Monoclinic MnS6F2 from first principles

The starting structure is a calculated one from the Alexandria database (agm005775241).

How was it computed?
Structure relaxed by HSE06+D3 in the program VASP. Also run on that structure: PBEsol+SOC (VASP). Relaxed separately: r2SCAN+D3(BJ) (our DFT code).

Computing times, on virtual CPUs of a shared AMD EPYC server
Method | k-points | One run
HSE06+D3 (VASP) | 3×3×5 | not given
r2SCAN+D3(BJ) (our DFT code) | 4×4×8 | 93 s on 1 CPU
PBEsol+SOC (VASP) | 4×4×8 | not given
r2SCAN+rVV10 (our DFT code) | 4×4×8 | 54 s on 1 CPU
HSE12s (our DFT code) | 3×3×5 | 79 s on 2 CPUs
PBEsol+DMFT (w2dynamics) | 10×6×6 | not given
One run is the wall time to compute the 9-atom cell from scratch, at fixed geometry with those k-points, plus any analysis of its bands, orbitals and charges, which differs between methods. Semilocal runs correct the energies, forces and stresses of HSE06+D3 (VASP) and HSE12s (our DFT code) for a coarse k-mesh, and a single run's time leaves them out. DMFT's k-points and times are for primitive cells, which can have fewer atoms, and one run covers its bands and all the iterations of its loop.

The formation energy's elemental references include antiferromagnetic fcc Mn and the S8 molecule. HSE06+D3 (VASP): In tests on layered crystals, this functional mostly had a layer's own lattice within 1%, but put the layers 2 to 3% too far apart. The HSE06+D3 k-mesh is coarse, which can put its gap about 0.05 eV off. Bulk MnS6F2 was computed with parallel spins. At its relaxed geometry under rVV10, the lower of two antiparallel starts ends about 20 meV per magnetic atom lower, so the moment, gap and stability given are not the ground state's.

What does the calculation predict?
Band gap (eV): HSE06+D3 gives 2.53, r2SCAN+D3(BJ) gives 1.59, PBEsol+SOC gives 1.03
Formation energy (eV/atom): r2SCAN+D3(BJ) gives −0.862
Spin moment per atom (μB): HSE06+D3 gives 0.56, r2SCAN+D3(BJ) gives 0.56, PBEsol+SOC gives 0.56
Volume per atom (Å³): HSE06+D3 gives 19.43, r2SCAN+D3(BJ) gives 18.54

Local-orbital LDA in the program CP2K disagrees on the volume per atom, giving 17.05 Å³. Dynamical mean-field theory (PBEsol+DMFT in w2dynamics; U = 6.8 eV and J = 0.76 eV on Mn d; a static U of 12 eV on F p and 3 eV on S p) describes the paramagnet at 600 K. Such results depend on U and J, and a gap is typically 0.6 eV off. The paramagnet is an insulator, whose states are 0% Mn d just below the gap and 0% just above. It has a gap of about 2.2 eV and unscreened d moments of up to 4.9 μB.

What is known of its stability?
At 0 K, rVV10 in our DFT code finds a vibration that is very soft or unstable.

Where are the atoms?
The crystal is monoclinic (C2/m). Its primitive cell in fractional coordinates:
a, b, c = 7.092, 7.092, 3.544 Å; α, β, γ = 89.87°, 89.87°, 101.06°
F 0.8871 0.1129 0.5
F 0.1129 0.8871 0.5
S 0.2995 0.2995 0.8684
S 0.7005 0.7005 0.1316
S 0.7514 0.4541 0.8816
S 0.2486 0.5459 0.1184
S 0.5459 0.2486 0.1184
S 0.4541 0.7514 0.8816
Mn 0 0 0